Relaxed structures: BiIr2NbS8

One point defect at a time was put into a sheet of BiIr2NbS8: S vacancy (site 5 of 8); Ir vacancy (site 2 of 2). The perfect cell has 36 atoms. Its lattice was held, and the atoms relaxed.

A sheet of BiIr2NbS8, relaxed in r2SCAN:
36
Lattice="12.0816 0 0 0 10.731 0 0 0 16.2167" pbc="T T F"
S 1.518 1.789 6.523
S 1.518 5.366 6.523
S 1.518 8.942 6.523
S 10.757 0 6.633
S 10.757 3.577 6.633
S 10.757 7.154 6.633
S 7.121 1.789 6.906
S 7.121 5.366 6.906
S 7.121 8.942 6.906
S 4.247 0 7.023
S 4.247 3.577 7.023
S 4.247 7.154 7.023
Nb 0.89 0 8.065
Bi 9.517 1.789 8.122
Nb 0.89 3.577 8.065
Bi 9.517 5.366 8.122
Nb 0.89 7.154 8.065
Bi 9.517 8.942 8.122
Ir 6.328 0 8.195
Ir 3.186 1.789 8.217
Ir 6.328 3.577 8.195
Ir 3.186 5.366 8.217
Ir 6.328 7.154 8.195
Ir 3.186 8.942 8.217
S 5.268 1.789 9.426
S 5.268 5.366 9.426
S 5.268 8.942 9.426
S 11.779 1.789 9.482
S 11.779 5.366 9.482
S 11.779 8.942 9.482
S 8.162 0 9.603
S 8.162 3.577 9.603
S 8.162 7.154 9.603
S 2.542 0 9.718
S 2.542 3.577 9.718
S 2.542 7.154 9.718

A sheet of BiIr2NbS8, relaxed in PBEsol:
36
Lattice="11.9876 0 0 0 10.6566 0 0 0 16.2167" pbc="T T F"
S 1.509 1.776 6.503
S 1.509 5.328 6.503
S 1.509 8.881 6.503
S 10.701 0 6.636
S 10.701 3.552 6.636
S 10.701 7.104 6.636
S 7.058 1.776 6.922
S 7.058 5.328 6.922
S 7.058 8.881 6.922
S 4.2 0 7.034
S 4.2 3.552 7.034
S 4.2 7.104 7.034
Nb 0.885 0 8.048
Nb 0.885 3.552 8.048
Nb 0.885 7.104 8.048
Bi 9.458 1.776 8.136
Bi 9.458 5.328 8.136
Bi 9.458 8.881 8.136
Ir 6.271 0 8.196
Ir 3.139 1.776 8.217
Ir 6.271 3.552 8.196
Ir 3.139 5.328 8.217
Ir 6.271 7.104 8.196
Ir 3.139 8.881 8.217
S 5.213 1.776 9.416
S 5.213 5.328 9.416
S 5.213 8.881 9.416
S 11.713 1.776 9.479
S 11.713 5.328 9.479
S 11.713 8.881 9.479
S 8.087 0 9.608
S 8.087 3.552 9.608
S 8.087 7.104 9.608
S 2.527 0 9.716
S 2.527 3.552 9.716
S 2.527 7.104 9.716

A neutral S vacancy (site 5 of 8) in a sheet of BiIr2NbS8, 36-atom cell, relaxed in r2SCAN:
35
Lattice="12.0816 0 0 0 10.731 0 0 0 16.2167" pbc="T T F"
S 10.822 3.562 6.576
S 1.534 5.366 6.587
S 10.822 7.169 6.576
S 1.423 1.669 6.7
S 1.423 9.062 6.7
S 7.015 1.762 6.794
S 7.015 8.969 6.794
S 7.082 5.366 6.873
S 4.202 3.568 7.04
S 4.202 7.163 7.04
S 4.233 0 7.062
Bi 9.503 1.643 7.853
Bi 9.503 9.088 7.853
Bi 9.537 5.366 8.014
Nb 0.911 3.573 8.116
Ir 6.31 3.557 8.133
Nb 0.911 7.158 8.116
Ir 6.31 7.174 8.133
Ir 6.345 0 8.23
Ir 3.2 1.793 8.285
Ir 3.201 5.366 8.263
Ir 3.2 8.938 8.285
Nb 0.878 0 8.465
S 5.298 1.816 9.423
S 8.275 3.406 9.398
S 5.34 5.366 9.42
S 8.275 7.325 9.398
S 5.298 8.915 9.423
S 11.705 1.793 9.533
S 11.739 5.366 9.469
S 11.705 8.938 9.533
S 8.156 0 9.63
S 2.682 0 9.839
S 2.559 3.591 9.779
S 2.559 7.14 9.779

A neutral S vacancy (site 5 of 8) in a sheet of BiIr2NbS8, 36-atom cell, relaxed in PBEsol:
35
Lattice="11.9876 0 0 0 10.6566 0 0 0 16.2167" pbc="T T F"
S 10.769 3.574 6.592
S 1.527 5.328 6.581
S 10.769 7.083 6.592
S 1.401 1.659 6.683
S 1.401 8.998 6.683
S 6.95 1.753 6.8
S 6.95 8.903 6.8
S 7.038 5.328 6.914
S 4.184 0 7.074
S 4.156 3.542 7.056
S 4.156 7.115 7.056
Bi 9.482 1.618 7.81
Bi 9.482 9.039 7.81
Ir 6.258 3.524 8.142
Nb 0.907 3.552 8.115
Bi 9.47 5.328 8.086
Nb 0.907 7.105 8.115
Ir 6.258 7.133 8.142
Ir 6.297 0 8.217
Ir 3.146 1.777 8.286
Ir 3.16 5.328 8.274
Ir 3.146 8.879 8.286
Nb 0.846 0 8.431
S 5.242 1.792 9.411
S 8.199 3.34 9.4
S 5.293 5.328 9.412
S 8.199 7.316 9.4
S 5.242 8.864 9.411
S 11.608 1.8 9.525
S 11.686 5.328 9.495
S 11.608 8.857 9.525
S 8.109 0 9.59
S 2.641 0 9.827
S 2.551 3.56 9.786
S 2.551 7.097 9.786

A neutral Ir vacancy (site 2 of 2) in a sheet of BiIr2NbS8, 36-atom cell, spin-polarized, relaxed in r2SCAN:
35
Lattice="12.0816 0 0 0 10.731 0 0 0 16.2167" pbc="T T F"
S 1.454 1.786 6.527
S 7.283 2.141 6.459
S 1.509 5.421 6.536
S 10.774 3.626 6.588
S 1.651 9.075 6.636
S 10.703 10.671 6.617
S 10.786 7.196 6.671
S 7.228 8.545 6.8
S 4.131 3.611 6.978
S 7.039 5.366 6.967
S 4.254 7.228 7.144
S 4.543 0.196 7.454
Bi 9.336 1.724 7.931
Ir 6.274 3.494 8.049
Nb 0.884 7.216 8.043
Nb 0.82 3.595 8.05
Bi 9.535 5.363 8.067
Nb 0.807 0.048 8.174
Ir 3.049 1.87 8.244
Ir 3.155 5.406 8.248
Bi 9.378 8.982 8.178
Ir 6.309 7.146 8.351
Ir 3.278 9.005 8.423
S 5.234 1.443 9.033
S 11.643 1.857 9.398
S 5.224 5.222 9.448
S 8.078 3.472 9.465
S 11.747 5.408 9.476
S 11.751 8.959 9.476
S 8.467 0.062 9.701
S 2.465 3.616 9.736
S 8.201 7.129 9.684
S 5.226 8.64 9.726
S 2.454 0.103 9.836
S 2.49 7.177 9.759

A neutral Ir vacancy (site 2 of 2) in a sheet of BiIr2NbS8, 36-atom cell, spin-polarized, relaxed in PBEsol:
35
Lattice="11.9876 0 0 0 10.6566 0 0 0 16.2167" pbc="T T F"
S 1.456 1.782 6.504
S 7.208 2.137 6.456
S 1.516 5.388 6.521
S 10.708 3.623 6.577
S 1.657 9.005 6.607
S 10.662 10.572 6.619
S 10.718 7.148 6.692
S 7.202 8.41 6.813
S 4.085 3.587 6.986
S 6.971 5.327 6.982
S 4.207 7.192 7.148
S 4.49 0.18 7.446
Bi 9.296 1.717 7.907
Nb 0.805 3.585 8.04
Nb 0.869 7.173 8.049
Nb 0.806 0.045 8.139
Ir 6.205 3.447 8.064
Bi 9.458 5.324 8.102
Ir 3.016 1.857 8.239
Ir 3.121 5.374 8.249
Bi 9.363 8.913 8.241
Ir 6.239 7.136 8.371
Ir 3.231 8.96 8.413
S 5.198 1.447 9.03
S 11.554 1.841 9.386
S 5.186 5.176 9.421
S 8.012 3.425 9.47
S 11.684 5.37 9.482
S 11.703 8.9 9.507
S 8.277 0.079 9.64
S 2.453 3.593 9.731
S 8.122 7.086 9.722
S 5.147 8.563 9.729
S 2.436 0.115 9.826
S 2.482 7.131 9.764
